Relaxed structures: CrZrCN

Films of CrZrCN with (11-20) faces were cut to different thicknesses. Each has the bulk's composition, and bare surfaces. The in-plane lattice was held at the bulk's, and all atoms relaxed.

The (11-20) surface of CrZrCN (R3m), 4.7 Å film, spin-polarized, not the ground state, relaxed in PBEsol:
12
Lattice="5.1915 -0.0002 0 -1.8991 5.0964 0 0 0 16.1403" pbc="T T F"
C -0.5 2.368 6.387
Zr 2.203 3.915 6.504
N 2.431 0.034 6.591
Cr 0.831 1.282 6.891
Zr 3.433 1.357 8.07
N 1.602 2.595 8.07
Cr -0.167 3.852 8.07
C 3.311 5.025 8.07
Cr 0.831 1.282 9.249
N 2.431 0.034 9.55
Zr 2.203 3.915 9.636
C -0.5 2.368 9.753

The (11-20) surface of CrZrCN (R3m), 6.3 Å film, spin-polarized, not the ground state, relaxed in PBEsol:
16
Lattice="5.1915 -0.0002 0 -1.8991 5.0964 0 0 0 17.7104" pbc="T T F"
N 2.439 0.065 6.529
C -0.721 2.544 6.506
Zr 2.28 3.925 6.472
Cr 0.94 1.173 6.937
Cr -0.217 3.728 7.689
N 1.613 2.633 7.928
Zr 3.418 1.259 8.075
C -1.773 5.058 8.053
Zr 2.469 3.807 9.635
C -0.824 2.51 9.657
N 2.562 0.084 9.782
Cr 0.732 1.18 10.021
Cr -0.009 3.722 10.773
Zr 3.23 1.377 11.239
N 1.489 2.613 11.181
C -1.67 5.092 11.204

The (11-20) surface of CrZrCN (R3m), 7.9 Å film, spin-polarized, not the ground state, relaxed in PBEsol (doubtful):
20
Lattice="5.1915 -0.0002 0 -1.8991 5.0964 0 0 0 19.2805" pbc="T T F"
Zr 1.993 3.792 6.527
N 2.416 0.126 6.578
C -0.317 2.603 6.613
Cr 0.958 1.171 6.968
Cr -0.329 3.839 7.97
C 3.312 5.01 7.999
Zr 3.506 1.316 8.052
N 1.604 2.451 8.154
N 2.539 0.034 9.64
Cr 0.818 1.268 9.64
C -0.771 2.681 9.64
Zr 2.407 3.814 9.64
N 1.604 2.451 11.126
Zr 3.506 1.316 11.228
Cr -0.329 3.839 11.31
C 3.312 5.01 11.281
Cr 0.958 1.171 12.312
N 2.416 0.126 12.702
C -0.317 2.603 12.668
Zr 1.993 3.792 12.754

The (11-20) surface of CrZrCN (R3m), 9.4 Å film, spin-polarized, not the ground state, relaxed in PBEsol (doubtful):
24
Lattice="5.1915 -0.0002 0 -1.8991 5.0964 0 0 0 20.8507" pbc="T T F"
N 2.4 0.134 6.57
C -0.346 2.611 6.629
Zr 2.035 3.822 6.551
Cr 0.963 1.191 6.983
Cr -0.319 3.827 8.008
C 3.32 5.015 8.024
Zr 3.5 1.308 8.052
N 1.622 2.492 8.147
Cr 0.779 1.236 9.596
C -0.787 2.622 9.649
N 0.601 5.055 9.644
Zr 2.442 3.811 9.671
C 0.162 0.074 11.201
Zr 3.392 1.263 11.18
N 1.551 2.507 11.207
Cr -0.17 3.785 11.254
N 0.672 5.04 12.704
Cr 0.63 1.279 12.842
C 4.269 2.467 12.827
Zr 2.551 3.856 12.799
Cr 0.014 3.739 13.867
C 0.603 0.063 14.221
Zr 2.985 1.274 14.3
N 1.45 2.683 14.28
